Relaxed structures: Cu3VSe4

In Cu3VSe4, every V atom was replaced by Nb or Ta. Each began in the structure of Cu3VSe4, and the atoms and the lattice relaxed within its symmetry.

Cu3VSe4 (P-43m), relaxed in PBEsol (VASP):
{"group": "P-43m", "cell": {"a": 5.516}, "sites": [["Cu", "3d", 0, 0, 0.5], ["Se", "4e", 0.2459, 0.2459, 0.2459], ["V", "1a", 0, 0, 0]]}

Cu3NbSe4 (P-43m), relaxed in PBEsol (VASP):
{"group": "P-43m", "cell": {"a": 5.595}, "sites": [["Cu", "3d", 0, 0, 0.5], ["Nb", "1a", 0, 0, 0], ["Se", "4e", 0.2522, 0.2522, 0.2522]]}

Cu3TaSe4 (P-43m), relaxed in PBEsol (VASP):
{"group": "P-43m", "cell": {"a": 5.602}, "sites": [["Cu", "3d", 0, 0, 0.5], ["Se", "4e", 0.2519, 0.2519, 0.2519], ["Ta", "1a", 0, 0, 0]]}

Cu3TaSe4 (P-43m), held on the lattice of Cu3VSe4, relaxed in PBEsol (VASP):
{"group": "P-43m", "cell": {"a": 5.516}, "sites": [["Cu", "3d", 0, 0, 0.5], ["Se", "4e", 0.2562, 0.2562, 0.2562], ["Ta", "1a", 0, 0, 0]]}
